Computed properties of La6LuSe8 (Fm-3m)

La6LuSe8 was derived from La6YSe8 (Fm-3m) by replacing Y by Lu.

Structure relaxed by PBEsol in our DFT code. Relaxed separately: the hybrid HSE06 (our DFT code), the machine-learned potential PET-OMat-S and MS-PBEl (VASP).

Computing times, on virtual CPUs of a shared AMD EPYC server
Method | k-points | One run
PBEsol (our DFT code) | 4×4×4 | 32 s on 1 CPU
MS-PBEl (VASP) | 4×4×4 | not given
r2SCAN (our DFT code) | 4×4×4 | 42 s on 1 CPU
HSE06 (our DFT code) | 4×4×4 | 74 s on 8 CPUs
PET-OMat-S | n/a | under 1 s on 1 CPU
One run is the wall time to compute the 15-atom cell from scratch, at fixed geometry with those k-points, plus any analysis of its bands, orbitals and charges, which differs between methods.

HSE06 tends to make a metal's bands too wide and its moments too large, so a GGA is often nearer to measurement. MS-PBEl is a meta-GGA “made simple”, meant for molecules on metals. The density of states is a broadened average over interpolated bands, and can be 20% or more from the value at the Fermi level itself.

Property | PBEsol | HSE06 | PET-OMat-S | MS-PBEl
Formation energy (eV/atom) | −1.980 | −2.193 | −1.978 | −2.002
Volume per atom (Å³) | 28.52 | 29.43 | 29.72 | 29.66
Bulk modulus (GPa) | 66 | 64 | 58 | n/a
Density of states within 0.4 eV of E_F (states/eV per atom) | 0.48 | 0.37 | n/a | 0.46
Shear modulus (GPa) | 35 | 36 | 29 | n/a
Debye temperature from elasticity (K) | 254 | 258 | 233 | n/a
Highest phonon at Γ (cm⁻¹) | 191 | 187 | 180 | n/a

It has no band gap in PBEsol, and the states at the Fermi level are mainly La d and La f. It has none in HSE06 either.

At 0 K, PBEsol finds no imaginary vibration at the zone centre.

The crystal is cubic, Fm-3m (No. 225), with a = 11.962 Å. Its sites are Se 8c (1/4, 1/4, 1/4), 24e (0, 0, 0.2374); Lu 4a (0, 0, 0); La 24d (0, 1/4, 1/4).